Monoclinic Ta4W3N7 from first principles

This crystal was modelled from Nb4W3N7 (C2; itself made from NbN by substitution) by replacing Nb by Ta.

We optimised the atoms and lattice with plane-wave PBE, keeping the symmetry. For comparison we relaxed it with the machine-learned potential PET-OMAD-S.

Computing times, on virtual CPUs of a shared Intel Xeon (Granite Rapids) server
Method | k-points | One run
PBE | 7×7×3 | 3.2 min on 1 CPU
r2SCAN+SOC | 7×7×3 | 13 min on 2 CPUs
PET-OMAD-S | n/a | under 1 s on 1 CPU
One run is the wall time to compute the 14-atom cell from scratch, at fixed geometry with those k-points, plus any analysis of its bands, orbitals and charges, which differs between methods.

The density of states is a broadened average over interpolated bands, and can be 20% or more from the value at the Fermi level itself.

Monoclinic, C2 (No. 5), with a = 6.467 Å, b = 5.058 Å, c = 9.227 Å, β = 98.6°
N 4c (0.357, 0.023, 0.285), 2a (0, 0.522, 0), 4c (0.214, 0.025, 0.572), 4c (0.070, 0.023, 0.857)
Ta 4c (0.144, 0.691, 0.212), 4c (0.072, 0.191, 0.356)
W 4c (0.215, 0.189, 0.073), 2b (0, 0.692, 1/2)

Method | Formation energy (eV/atom) | Volume per atom (Å³) | Bulk modulus (GPa) | Density of states within 0.4 eV of E_F (states/eV per atom)
PBE | −0.684 | 10.66 | n/a | 0.37
PET-OMAD-S | −0.942 | 10.41 | 342 | n/a

It has no band gap in PBE, and the states at the Fermi level are mainly W d and Ta d.

At 0 K, PET-OMAD-S finds no imaginary vibration in a supercell of 56 atoms.